Triclinic NaLiFeF5 from first principles

The starting structure is that of Li2CuF5 (P-1), with Cu replaced by Fe, and the Li on one of its sites replaced by Na.

Method
VASP relaxed the atoms and the lattice in PBE+U, with PBE PAW potentials (Li_sv, F, Na_pv, Fe_pv), a 520 eV cutoff, Gaussian smearing of 0.05 eV, U = 5.3 eV on Fe d and 5×5×3 k-points along the computed cell's own vectors. r2SCAN was run once at that geometry, with no U, from the same starting spins. The spins are collinear and spin–orbit coupling is left out, so no moment has an orbital part. An atom's moment is the part within a sphere round it, so the atoms' moments needn't add up to the cell's. In a test, such moments on V to Ni lay typically 0.2 to 0.4 μB from measured ordered moments. In a test, a search of spin orders like the one below ended with antiparallel spins for three in four known antiferromagnets, and with parallel ones for seven in eight ferromagnets.

Computing times, on virtual CPUs of a shared Intel Xeon server
Method | k-points | Work | Runs | Total CPU time
PBE+U (VASP) | 5×5×3 | 1 cell of 16 atoms, relaxed | 5 | 89 min
r2SCAN (VASP) | 5×5×3 | 1 cell of 16 atoms, fixed geometry | 1 | 54 min
A total includes any relaxation, mostly from another method's geometry, and further runs for band edges, spin states, other properties or references, whose cells and meshes can differ.

The atoms moved far, or the cell changed much in shape, as it relaxed. So its bonds may not be those of the starting structure. The PBE+U formation energy is against the pure elements, each relaxed by the same method but with no U on Fe. It includes the fitted corrections of Wang et al. (2021) that the Materials Project uses: −0.462 eV for each F and −2.256 eV for each Fe. In a test on known compounds, such values lay typically 0.05 eV per atom from measured enthalpies, and over 0.18 in one case of ten. It doesn't show whether the crystal is stable against other compounds.

Results
Property | Method and value
Net spin moment of the 16-atom cell | PBE+U gives 0.00 μB, r2SCAN gives 0.00 μB
Formation energy | PBE+U gives −2.928 eV/atom
Volume | PBE+U gives 12.87 Å³ per atom

In PBE+U the state given has antiparallel spins that cancel, and a gap at the computed k-points. Its spins started with sizes of 5 μB on Fe. The crystal was first relaxed from a start with parallel spins, and one other pattern of signs was then tried at that geometry. That lay 24 meV per atom of Fe below the first state, so it was relaxed in its turn and is the one given. The first had parallel spins, with a net moment of 10.00 μB for this cell. An order that wasn't tried may lie lower. The relaxation kept the symmetry of the atoms and their starting spins. Any distortions of under 0.02 Å were then averaged out.

Structure
The crystal is triclinic (P-1). Its 16-atom cell in JSON:
{"lattice_angstrom": [[5.412, -0.4217, 0.5047], [-3.0131, 5.7443, -0.1036], [0.5009, -2.883, 6.8618]], "species": ["Li", "Li", "F", "F", "F", "F", "F", "F", "F", "F", "F", "F", "Na", "Na", "Fe", "Fe"], "fractional": [[0.6258, 0.3184, 0.7543], [0.3742, 0.6816, 0.2457], [0.8396, 0.2188, 0.5367], [0.9207, 0.6475, 0.8828], [0.6345, 0.6848, 0.386], [0.8478, 0.9625, 0.7555], [0.3848, 0.1083, 0.8972], [0.6152, 0.8917, 0.1028], [0.1522, 0.0375, 0.2445], [0.3655, 0.3152, 0.614], [0.0793, 0.3525, 0.1172], [0.1604, 0.7812, 0.4633], [0.6759, 0.315, 0.3058], [0.3241, 0.685, 0.6942], [0.0, 0.0, 0.0], [0.0, 0.0, 0.5]]}

Spin moments in μB, in the same order of atoms:
PBE+U: 0.00 0.00 −0.08 0.09 −0.08 −0.01 0.09 0.09 −0.01 −0.08 0.09 −0.08 0.00 0.00 4.43 −4.42
r2SCAN: 0.00 0.00 −0.11 0.11 −0.10 −0.01 0.11 0.11 −0.01 −0.10 0.11 −0.11 0.00 0.00 4.28 −4.28